Relaxed structures: Bi2Sb2STe5

Biaxial strain was applied to Bi2Sb2STe5 in the (001) plane. Positive strain is tensile. Indices refer to the conventional cell of the ordered crystal (P2/m). The atoms and the rest of the lattice relaxed, so that the only stress is the imposed one.

Bi2Sb2STe5 (P2/m), relaxed in rev-vdW-DF2 (VASP):
{"group": "P2/m", "cell": {"a": 7.418, "b": 4.293, "c": 10.483, "beta": 103.07}, "sites": [["Bi", "2m", 0.3817, 0, 0.1926], ["S", "1a", 0, 0, 0], ["Sb", "2n", 0.0969, 0.5, 0.8276], ["Te", "1e", 0.5, 0.5, 0], ["Te", "2m", 0.2107, 0, 0.6598], ["Te", "2n", 0.2712, 0.5, 0.3691]]}

Bi2Sb2STe5 (P2/m), relaxed in r2SCAN+D3(BJ) (VASP):
{"group": "P2/m", "cell": {"a": 7.375, "b": 4.268, "c": 10.602, "beta": 102.99}, "sites": [["Bi", "2m", 0.3808, 0, 0.1891], ["S", "1a", 0, 0, 0], ["Sb", "2n", 0.098, 0.5, 0.8293], ["Te", "1e", 0.5, 0.5, 0], ["Te", "2m", 0.2122, 0, 0.6659], ["Te", "2n", 0.2699, 0.5, 0.3615]]}

Bi2Sb2STe5 (P2/m), +0.5% biaxial strain in the (001) plane, relaxed in HSE06+D3 (VASP):
{"group": "P2/m", "cell": {"a": 7.395, "b": 4.274, "c": 10.435, "beta": 103.74}, "sites": [["Bi", "2m", 0.3811, 0, 0.1896], ["S", "1a", 0, 0, 0], ["Sb", "2n", 0.0968, 0.5, 0.8262], ["Te", "1e", 0.5, 0.5, 0], ["Te", "2m", 0.209, 0, 0.6631], ["Te", "2n", 0.2742, 0.5, 0.364]]}

Bi2Sb2STe5 (P2/m), +0.5% biaxial strain in the (001) plane, relaxed in rev-vdW-DF2 (VASP):
{"group": "P2/m", "cell": {"a": 7.455, "b": 4.315, "c": 10.429, "beta": 103.25}, "sites": [["Bi", "2m", 0.3818, 0, 0.1925], ["S", "1a", 0, 0, 0], ["Sb", "2n", 0.0969, 0.5, 0.8272], ["Te", "1e", 0.5, 0.5, 0], ["Te", "2m", 0.2105, 0, 0.6594], ["Te", "2n", 0.2715, 0.5, 0.3691]]}

Bi2Sb2STe5 (P2/m), +0.5% biaxial strain in the (001) plane, relaxed in r2SCAN+D3(BJ) (VASP):
{"group": "P2/m", "cell": {"a": 7.41, "b": 4.291, "c": 10.554, "beta": 103.13}, "sites": [["Bi", "2m", 0.3808, 0, 0.189], ["S", "1a", 0, 0, 0], ["Sb", "2n", 0.0981, 0.5, 0.829], ["Te", "1e", 0.5, 0.5, 0], ["Te", "2m", 0.2121, 0, 0.6657], ["Te", "2n", 0.2699, 0.5, 0.3613]]}

Bi2Sb2STe5 (P2/m), +1% biaxial strain in the (001) plane, relaxed in HSE06+D3 (VASP):
{"group": "P2/m", "cell": {"a": 7.432, "b": 4.296, "c": 10.398, "beta": 103.86}, "sites": [["Bi", "2m", 0.3808, 0, 0.1893], ["S", "1a", 0, 0, 0], ["Sb", "2n", 0.0971, 0.5, 0.8259], ["Te", "1e", 0.5, 0.5, 0], ["Te", "2m", 0.2092, 0, 0.6631], ["Te", "2n", 0.2739, 0.5, 0.3636]]}

Bi2Sb2STe5 (P2/m), +1% biaxial strain in the (001) plane, relaxed in rev-vdW-DF2 (VASP):
{"group": "P2/m", "cell": {"a": 7.492, "b": 4.336, "c": 10.365, "beta": 103.45}, "sites": [["Bi", "2m", 0.382, 0, 0.1926], ["S", "1a", 0, 0, 0], ["Sb", "2n", 0.0969, 0.5, 0.8267], ["Te", "1e", 0.5, 0.5, 0], ["Te", "2m", 0.2101, 0, 0.6587], ["Te", "2n", 0.2719, 0.5, 0.3695]]}

Bi2Sb2STe5 (P2/m), +1% biaxial strain in the (001) plane, relaxed in r2SCAN+D3(BJ) (VASP):
{"group": "P2/m", "cell": {"a": 7.447, "b": 4.312, "c": 10.504, "beta": 103.28}, "sites": [["Bi", "2m", 0.3808, 0, 0.1888], ["S", "1a", 0, 0, 0], ["Sb", "2n", 0.0983, 0.5, 0.8287], ["Te", "1e", 0.5, 0.5, 0], ["Te", "2m", 0.212, 0, 0.6655], ["Te", "2n", 0.27, 0.5, 0.3612]]}

Bi2Sb2STe5 (P2/m), +1.5% biaxial strain in the (001) plane, relaxed in HSE06+D3 (VASP):
{"group": "P2/m", "cell": {"a": 7.468, "b": 4.317, "c": 10.333, "beta": 104.01}, "sites": [["Bi", "2m", 0.3807, 0, 0.1893], ["S", "1a", 0, 0, 0], ["Sb", "2n", 0.0973, 0.5, 0.8254], ["Te", "1e", 0.5, 0.5, 0], ["Te", "2m", 0.2092, 0, 0.6625], ["Te", "2n", 0.2739, 0.5, 0.3639]]}

Bi2Sb2STe5 (P2/m), +1.5% biaxial strain in the (001) plane, relaxed in rev-vdW-DF2 (VASP):
{"group": "P2/m", "cell": {"a": 7.529, "b": 4.358, "c": 10.294, "beta": 103.67}, "sites": [["Bi", "2m", 0.3824, 0, 0.193], ["S", "1a", 0, 0, 0], ["Sb", "2n", 0.0968, 0.5, 0.8263], ["Te", "1e", 0.5, 0.5, 0], ["Te", "2m", 0.2095, 0, 0.658], ["Te", "2n", 0.2724, 0.5, 0.37]]}

Bi2Sb2STe5 (P2/m), +1.5% biaxial strain in the (001) plane, relaxed in r2SCAN+D3(BJ) (VASP):
{"group": "P2/m", "cell": {"a": 7.484, "b": 4.333, "c": 10.455, "beta": 103.44}, "sites": [["Bi", "2m", 0.3807, 0, 0.1886], ["S", "1a", 0, 0, 0], ["Sb", "2n", 0.0984, 0.5, 0.8284], ["Te", "1e", 0.5, 0.5, 0], ["Te", "2m", 0.2119, 0, 0.6652], ["Te", "2n", 0.27, 0.5, 0.3611]]}

Bi2Sb2STe5 (P2/m), +1.5% biaxial strain in the (001) plane, other dimensions held, relaxed in HSE06+D3 (VASP):
{"group": "P2/m", "cell": {"a": 7.468, "b": 4.317, "c": 10.504, "beta": 103.76}, "sites": [["Bi", "2m", 0.3799, 0, 0.1869], ["S", "1a", 0, 0, 0], ["Sb", "2n", 0.0981, 0.5, 0.8275], ["Te", "1e", 0.5, 0.5, 0], ["Te", "2m", 0.2108, 0, 0.667], ["Te", "2n", 0.272, 0.5, 0.3586]]}

Bi2Sb2STe5 (P2/m), +1.5% biaxial strain in the (001) plane, other dimensions held, relaxed in rev-vdW-DF2 (VASP):
{"group": "P2/m", "cell": {"a": 7.529, "b": 4.358, "c": 10.489, "beta": 103.27}, "sites": [["Bi", "2m", 0.3808, 0, 0.1902], ["S", "1a", 0, 0, 0], ["Sb", "2n", 0.0983, 0.5, 0.8282], ["Te", "1e", 0.5, 0.5, 0], ["Te", "2m", 0.2124, 0, 0.6625], ["Te", "2n", 0.2697, 0.5, 0.3643]]}

Bi2Sb2STe5 (P2/m), +1.5% biaxial strain in the (001) plane, other dimensions held, relaxed in r2SCAN+D3(BJ) (VASP):
{"group": "P2/m", "cell": {"a": 7.484, "b": 4.333, "c": 10.61, "beta": 103.15}, "sites": [["Bi", "2m", 0.3798, 0, 0.1865], ["S", "1a", 0, 0, 0], ["Sb", "2n", 0.0994, 0.5, 0.83], ["Te", "1e", 0.5, 0.5, 0], ["Te", "2m", 0.2139, 0, 0.6688], ["Te", "2n", 0.2681, 0.5, 0.3566]]}
